Relaxed structures: In3Ga3S2Se4

The amount of Cl in a sheet of In3Ga3S2Se4 was varied, by putting it in place of one S atom (next to 2 Ga and 1 In) in cells of 36 and 24 atoms. In each cell the atoms and the in-plane lattice relaxed.

A sheet of In3Ga3S2Se4, relaxed in PBEsol (GPAW):
12
Lattice="10.0853 -0.0021 0 -0.7166 3.7358 0 0 0 18.1407" pbc="T T F"
Se 5.046 2.904 6.494
S 2.213 0.424 6.648
S 8.588 1.647 6.613
Ga 6.505 1.248 7.64
Ga 2.882 2.489 7.646
In 9.353 3.731 7.833
In 6.492 1.245 10.24
In 2.859 2.485 10.249
Ga 0.016 0.003 10.445
Se 2.103 0.403 11.631
Se 8.7 1.669 11.591
Se 5.039 2.903 11.632

Cl substituting for S (next to 2 Ga and 1 In) in a sheet of In3Ga3S2Se4, 16.7% Cl, relaxed in PBEsol (GPAW):
36
Lattice="2.1857 -11.3949 0 8.6327 7.563 0 0 0 18.1407" pbc="T T F"
Se 6.49 -4.662 6.506
Se 5.772 -0.863 6.478
Se 5.043 2.937 6.478
S 3.644 -7.137 6.605
S 2.93 -3.416 6.605
S 9.296 -2.15 6.598
S 8.563 1.643 6.639
S 7.841 5.438 6.598
Cl 2.221 0.426 6.823
Ga 7.93 -6.359 7.629
Ga 4.294 -5.083 7.618
Ga 7.2 -2.553 7.629
Ga 6.463 1.24 7.647
Ga 5.061 -8.66 7.669
Ga 3.683 -1.477 7.669
In 10.057 -0.044 7.816
In 9.327 3.763 7.816
In 10.585 -3.877 7.892
In 4.322 -5.078 10.23
In 7.225 -2.555 10.239
In 6.486 1.244 10.249
In 5.766 5.047 10.239
In 5.077 -8.811 10.271
In 3.642 -1.331 10.271
Ga 1.487 -7.595 10.43
Ga 0.756 -3.789 10.43
Ga 0.008 0.001 10.487
Se 2.155 0.413 11.537
Se 8.724 1.673 11.548
Se 3.564 -7.171 11.627
Se 6.512 -4.658 11.618
Se 2.844 -3.414 11.627
Se 9.446 -2.113 11.584
Se 7.994 5.458 11.584
Se 5.815 -0.857 11.651
Se 5.085 2.948 11.651

Cl substituting for S (next to 2 Ga and 1 In) in a sheet of In3Ga3S2Se4, 25% Cl, relaxed in PBEsol (GPAW):
24
Lattice="10.1451 -0.0104 0 -1.4477 7.5992 0 0 0 18.1407" pbc="T T F"
Se 5.07 2.98 6.471
Se 4.367 6.716 6.476
S 8.614 1.676 6.595
S 1.487 4.212 6.556
S 7.923 5.46 6.591
Cl 2.251 0.419 6.887
Ga 6.502 1.256 7.594
Ga 5.819 5.051 7.626
Ga 2.942 2.781 7.698
Ga 2.327 6.074 7.698
In 9.409 3.776 7.8
In 8.484 7.551 7.87
In 6.511 1.265 10.211
In 5.788 5.059 10.231
In 2.89 2.623 10.287
In 2.189 6.25 10.284
Ga -0.715 3.812 10.425
Ga 10.134 -0.004 10.465
Se 2.14 0.425 11.507
Se 8.74 1.708 11.549
Se 5.102 2.957 11.635
Se 8.029 5.492 11.563
Se 4.374 6.766 11.624
Se 1.345 4.204 11.682
